Triclinic Cu4Zn2Si2Te7Se from first principles

Cu4Zn2Si2Te7Se was built from Cu2ZnSiTe4 (I-42m) by rearranging the Cu and Zn atoms into a pattern of space group P1, then replacing 12.5% of the Te by Se in an ordered pattern.

How was it computed?
HSE06: hybrid DFT (VASP), gave the structure
r2SCAN: meta-GGA DFT (VASP), relaxed for itself

Computing times, on virtual CPUs of a shared Intel Xeon server
Method | k-points | One run
HSE06 (VASP) | 2×2×2 | 6.9 min on 16 CPUs
r2SCAN (VASP) | 4×4×3 | 4.5 min on 16 CPUs
sX-LDA (VASP) | 2×2×2 | 7.8 min on 12 CPUs
One run is the wall time to compute the 16-atom cell from scratch, at fixed geometry with those k-points, plus any analysis of its bands, orbitals and charges, which differs between methods. Semilocal runs correct the energies, forces and stresses of HSE06 (VASP) for a coarse k-mesh, and a single run's time leaves them out.

Spin-orbit coupling is left out of the properties listed below, though the crystal holds Te. The HSE06 k-mesh is coarse, which can put its gap about 0.1 eV off.

Where are the atoms?
Triclinic, P1 (No. 1), with a = 7.258 Å, b = 7.259 Å, c = 8.411 Å, α = 89.7°, β = 89.7°, γ = 71.1°
Si (0.493, 0.503, 0.991), (0.012, 0.000, 0.497)
Cu (0.983, 0.507, 0.754), (0.498, 0.000, 0.249), (0.006, 0.499, 0.248), (0.007, 0.998, 0.002)
Zn (0.501, 0.986, 0.756), (0.497, 0.506, 0.504)
Se (0.622, 0.617, 0.765)
Te (0.127, 0.128, 0.253), (0.128, 0.622, 0.997), (0.639, 0.112, 0.498), (0.630, 0.626, 0.234), (0.119, 0.132, 0.746), (0.628, 0.132, 0.003), (0.109, 0.632, 0.503)

What is known of its stability?
At 0 K, the machine-learned potential PET-OMAD-S finds no imaginary vibration at the zone centre. Its HSE06 energy of mixing from Cu2ZnSiTe4 and Cu2ZnSiSe4 in the P1 structure is +9 meV/atom.

What does the calculation predict?
Band gap (eV): HSE06 gives 0.72, r2SCAN gives 0.13
Formation energy (eV/atom): HSE06 gives −0.328, r2SCAN gives −0.251
Volume per atom (Å³): HSE06 gives 26.19, r2SCAN gives 25.90

In HSE06 the valence edge is mainly Te p and Cu d.